Relaxed structures: Ga2AlAs2Sb

A uniaxial stress strained Ga2AlAs2Sb along [001]. Positive strain is tensile. Indices refer to the conventional cell of the ordered crystal (Cm). The atoms and the rest of the lattice relaxed, so that the only stress is the imposed one.

Ga2AlAs2Sb (Cm), -0.75% uniaxial strain along [001], relaxed in PBE (Quantum ESPRESSO):
{"group": "Cm", "cell": {"a": 13.826, "b": 4.184, "c": 5.843, "beta": 114.91}, "sites": [["Al", "2a", 0.491, 0.5, 0.9782], ["As", "2a", 0.3353, 0.5, 0.0851], ["As", "2a", 0.4985, 0, 0.7505], ["Ga", "2a", 0.167, 0.5, 0.6898], ["Ga", "2a", 0.3419, 0, 0.3313], ["Sb", "2a", 0.1663, 0, 0.415]]}

Ga2AlAs2Sb (Cm), -1.5% uniaxial strain along [001], relaxed in PBE (Quantum ESPRESSO):
{"group": "Cm", "cell": {"a": 13.835, "b": 4.194, "c": 5.799, "beta": 114.69}, "sites": [["Al", "2a", 0.4909, 0.5, 0.9782], ["As", "2a", 0.3352, 0.5, 0.085], ["As", "2a", 0.4986, 0, 0.7508], ["Ga", "2a", 0.167, 0.5, 0.6897], ["Ga", "2a", 0.3419, 0, 0.3314], ["Sb", "2a", 0.1663, 0, 0.4148]]}

Ga2AlAs2Sb (Cm), -2.25% uniaxial strain along [001], relaxed in PBE (Quantum ESPRESSO):
{"group": "Cm", "cell": {"a": 13.845, "b": 4.205, "c": 5.755, "beta": 114.48}, "sites": [["Al", "2a", 0.4909, 0.5, 0.9782], ["As", "2a", 0.3351, 0.5, 0.085], ["As", "2a", 0.4986, 0, 0.7512], ["Ga", "2a", 0.167, 0.5, 0.6897], ["Ga", "2a", 0.342, 0, 0.3315], ["Sb", "2a", 0.1664, 0, 0.4146]]}

Ga2AlAs2Sb (Cm), -2.25% uniaxial strain along [001], other dimensions held, relaxed in PBE (Quantum ESPRESSO):
{"group": "Cm", "cell": {"a": 13.763, "b": 4.175, "c": 5.755, "beta": 114.63}, "sites": [["Al", "2a", 0.4909, 0.5, 0.978], ["As", "2a", 0.3352, 0.5, 0.0852], ["As", "2a", 0.4986, 0, 0.7509], ["Ga", "2a", 0.167, 0.5, 0.69], ["Ga", "2a", 0.342, 0, 0.3313], ["Sb", "2a", 0.1664, 0, 0.4145]]}
